Relaxed structures: SrPtIn6

In SrPtIn6, every In atom was replaced by Ga, Cd, Tl or Pb. Each began in the structure of SrPtIn6, and the atoms and the lattice relaxed within its symmetry.

SrPtIn6 (P4/mmm), relaxed in PBEsol (VASP):
{"group": "P4/mmm", "cell": {"a": 4.663, "c": 9.329}, "sites": [["In", "2h", 0.5, 0.5, 0.1471], ["In", "4i", 0, 0.5, 0.3368], ["Pt", "1b", 0, 0, 0.5], ["Sr", "1a", 0, 0, 0]]}

SrPtGa6 (P4/mmm), relaxed in PBEsol (VASP):
{"group": "P4/mmm", "cell": {"a": 4.349, "c": 8.088}, "sites": [["Ga", "2h", 0.5, 0.5, 0.1515], ["Ga", "4i", 0, 0.5, 0.3297], ["Pt", "1b", 0, 0, 0.5], ["Sr", "1a", 0, 0, 0]]}

SrPtCd6 (P4/mmm), relaxed in PBEsol (VASP):
{"group": "P4/mmm", "cell": {"a": 4.502, "c": 9.502}, "sites": [["Cd", "2h", 0.5, 0.5, 0.1447], ["Cd", "4i", 0, 0.5, 0.3356], ["Pt", "1b", 0, 0, 0.5], ["Sr", "1a", 0, 0, 0]]}

SrPtTl6 (P4/mmm), unstable to distortion according to a learned potential, relaxed in PBEsol (VASP):
{"group": "P4/mmm", "cell": {"a": 4.784, "c": 9.963}, "sites": [["Pt", "1b", 0, 0, 0.5], ["Sr", "1a", 0, 0, 0], ["Tl", "2h", 0.5, 0.5, 0.1439], ["Tl", "4i", 0, 0.5, 0.3404]]}

SrPtPb6 (P4/mmm), unstable to distortion according to a learned potential, relaxed in PBEsol (VASP):
{"group": "P4/mmm", "cell": {"a": 4.809, "c": 10.702}, "sites": [["Pb", "2h", 0.5, 0.5, 0.1462], ["Pb", "4i", 0, 0.5, 0.3442], ["Pt", "1b", 0, 0, 0.5], ["Sr", "1a", 0, 0, 0]]}

SrPtCd6 (P4/mmm), held on the lattice of SrPtIn6, relaxed in r2SCAN (VASP):
{"group": "P4/mmm", "cell": {"a": 4.718, "c": 9.327}, "sites": [["Cd", "2h", 0.5, 0.5, 0.15], ["Cd", "4i", 0, 0.5, 0.3378], ["Pt", "1b", 0, 0, 0.5], ["Sr", "1a", 0, 0, 0]]}

SrPtCd6 (P4/mmm), held on the lattice of SrPtIn6, relaxed in PBEsol (VASP):
{"group": "P4/mmm", "cell": {"a": 4.663, "c": 9.33}, "sites": [["Cd", "2h", 0.5, 0.5, 0.149], ["Cd", "4i", 0, 0.5, 0.338], ["Pt", "1b", 0, 0, 0.5], ["Sr", "1a", 0, 0, 0]]}
